Relaxed structures: PbCdTe2

A uniaxial stress strained PbCdTe2 along [0001]. Positive strain is tensile. Indices refer to the conventional cell of the ordered crystal (R-3m). On the cubic axes of the simpler crystal in which Cd and Pb aren't told apart, [0001] is of the type <111>. The atoms and the rest of the lattice relaxed, so that the only stress is the imposed one.

PbCdTe2 (R-3m), -2.4% uniaxial strain along [0001], relaxed in r2SCAN:
{"group": "R-3m", "cell": {"a": 4.497, "c": 21.321}, "sites": [["Cd", "3b", 0, 0, 0.5], ["Pb", "3a", 0, 0, 0], ["Te", "6c", 0, 0, 0.2429]]}

PbCdTe2 (R-3m), -2.4% uniaxial strain along [0001], relaxed in LDA:
{"group": "R-3m", "cell": {"a": 4.393, "c": 20.765}, "sites": [["Cd", "3b", 0, 0, 0.5], ["Pb", "3a", 0, 0, 0], ["Te", "6c", 0, 0, 0.2423]]}

PbCdTe2 (R-3m), -1.2% uniaxial strain along [0001], relaxed in r2SCAN:
{"group": "R-3m", "cell": {"a": 4.479, "c": 21.583}, "sites": [["Cd", "3b", 0, 0, 0.5], ["Pb", "3a", 0, 0, 0], ["Te", "6c", 0, 0, 0.2428]]}

PbCdTe2 (R-3m), -1.2% uniaxial strain along [0001], relaxed in LDA:
{"group": "R-3m", "cell": {"a": 4.374, "c": 21.02}, "sites": [["Cd", "3b", 0, 0, 0.5], ["Pb", "3a", 0, 0, 0], ["Te", "6c", 0, 0, 0.2423]]}

PbCdTe2 (R-3m), +1.2% uniaxial strain along [0001], relaxed in r2SCAN:
{"group": "R-3m", "cell": {"a": 4.443, "c": 22.108}, "sites": [["Cd", "3b", 0, 0, 0.5], ["Pb", "3a", 0, 0, 0], ["Te", "6c", 0, 0, 0.2427]]}

PbCdTe2 (R-3m), +1.2% uniaxial strain along [0001], relaxed in LDA:
{"group": "R-3m", "cell": {"a": 4.335, "c": 21.531}, "sites": [["Cd", "3b", 0, 0, 0.5], ["Pb", "3a", 0, 0, 0], ["Te", "6c", 0, 0, 0.2422]]}

PbCdTe2 (R-3m), +2.4% uniaxial strain along [0001], relaxed in r2SCAN:
{"group": "R-3m", "cell": {"a": 4.426, "c": 22.37}, "sites": [["Cd", "3b", 0, 0, 0.5], ["Pb", "3a", 0, 0, 0], ["Te", "6c", 0, 0, 0.2426]]}

PbCdTe2 (R-3m), +2.4% uniaxial strain along [0001], relaxed in LDA:
{"group": "R-3m", "cell": {"a": 4.317, "c": 21.786}, "sites": [["Cd", "3b", 0, 0, 0.5], ["Pb", "3a", 0, 0, 0], ["Te", "6c", 0, 0, 0.2422]]}

PbCdTe2 (R-3m), +2.4% uniaxial strain along [0001], other dimensions held, relaxed in r2SCAN:
{"group": "R-3m", "cell": {"a": 4.461, "c": 22.37}, "sites": [["Cd", "3b", 0, 0, 0.5], ["Pb", "3a", 0, 0, 0], ["Te", "6c", 0, 0, 0.2427]]}

PbCdTe2 (R-3m), +2.4% uniaxial strain along [0001], other dimensions held, relaxed in LDA:
{"group": "R-3m", "cell": {"a": 4.354, "c": 21.786}, "sites": [["Cd", "3b", 0, 0, 0.5], ["Pb", "3a", 0, 0, 0], ["Te", "6c", 0, 0, 0.2422]]}
